Relaxed structures: SiGe3N4O2

In SiGe3N4O2, one N atom in 12 (site 2 of 4) was replaced by C, S or Se. All runs used one cell of 30 atoms, in which the atoms and the lattice relaxed.

C substituting for N (site 2 of 4) in SiGe3N4O2 (P1), 1 in 12, spin-polarized, relaxed in PBE (VASP):
30
Lattice="-4.6622 -2.9117 5.1465 4.6563 -2.8901 5.1534 0.0171 5.7713 5.1326" pbc="T T T"
O -0.065 -1.243 3.585
Si -1.625 -0.896 3.976
Ge 1.647 -0.91 3.98
N -1.902 -0.791 5.688
N 1.928 -0.788 5.792
O 0 1.436 6.211
Ge 1.656 0.874 6.538
Ge -2.974 -2.012 6.569
Ge 3.073 -2.006 6.604
Ge -1.634 0.82 6.556
N 2.063 0.719 8.333
N 2.631 3.504 8.311
N -2.578 -2.185 8.367
N 2.656 -2.24 8.402
N -2.012 0.607 8.354
N -2.604 3.617 8.392
O -0.057 -1.251 8.749
Si 3.055 1.973 9.027
Si -1.622 -0.922 9.109
Ge -3.007 1.966 9.122
Ge 1.642 -0.9 9.155
N -1.952 -0.789 10.808
C 2.75 2.122 10.827
N -2.776 2.083 10.938
N 1.884 -0.818 10.975
O -0.001 1.405 11.355
O 0.043 -4.266 11.452
Ge -1.647 0.817 11.671
Ge 1.657 0.853 11.741
O -0.041 -1.281 13.825

S substituting for N (site 2 of 4) in SiGe3N4O2 (P1), 1 in 12, spin-polarized, relaxed in PBE (VASP):
30
Lattice="-4.8579 -2.9615 5.2224 4.6775 -2.8365 5.1297 0.0258 5.7176 5.1308" pbc="T T T"
O -0.131 -1.21 3.677
Si -1.723 -0.944 4.032
Ge 1.611 -0.918 3.978
N -2.035 -0.828 5.742
N 1.913 -0.832 5.793
O -0.098 1.352 6.265
Ge 1.578 0.842 6.526
Ge -3.145 -2.016 6.623
Ge -1.766 0.79 6.613
Ge 3.168 -1.842 6.699
N 2.073 0.675 8.318
N 2.563 3.44 8.281
N -2.71 -2.275 8.413
N 2.575 -2.227 8.416
N -2.163 0.537 8.406
N -2.718 3.546 8.461
O -0.186 -1.251 8.844
Si 3.166 1.923 8.843
Ge -3.181 1.907 9.122
Si -1.781 -0.992 9.17
Ge 1.533 -0.903 9.204
N -2.237 -0.877 10.849
N 1.783 -0.785 11.01
S 3.554 1.836 10.951
N -3.069 2.023 10.963
O -0.331 1.343 11.339
O -0.088 -4.067 11.692
Ge -1.946 0.746 11.697
Ge 1.395 0.931 11.775
O -0.151 -1.252 13.543

Se substituting for N (site 2 of 4) in SiGe3N4O2 (P1), 1 in 12, relaxed in PBE (VASP):
30
Lattice="-4.8768 -2.9663 5.2465 4.672 -2.8286 5.1404 0.0268 5.7381 5.1611" pbc="T T T"
O -0.139 -1.194 3.71
Ge 1.614 -0.916 3.991
Si -1.738 -0.938 4.06
N -2.049 -0.832 5.77
N 1.92 -0.825 5.808
Se -1.031 4.576 5.923
O -0.117 1.354 6.29
Ge 1.567 0.851 6.534
Ge -1.789 0.79 6.641
Ge -3.163 -2.009 6.656
Ge 3.173 -1.812 6.75
N 2.071 0.678 8.325
N 2.541 3.455 8.302
N -2.723 -2.275 8.449
N -2.188 0.549 8.44
N 2.558 -2.207 8.462
N -2.731 3.574 8.506
Si 3.16 1.933 8.834
O -0.208 -1.225 8.882
Si -1.805 -0.98 9.209
Ge 1.513 -0.883 9.242
Ge -3.196 1.933 9.155
N -2.266 -0.859 10.89
N -3.11 2.043 11.01
N 1.748 -0.78 11.053
O -0.351 1.403 11.395
Ge -1.965 0.769 11.74
O -0.103 -4.026 11.772
Ge 1.367 0.948 11.82
O -0.17 -1.203 13.555
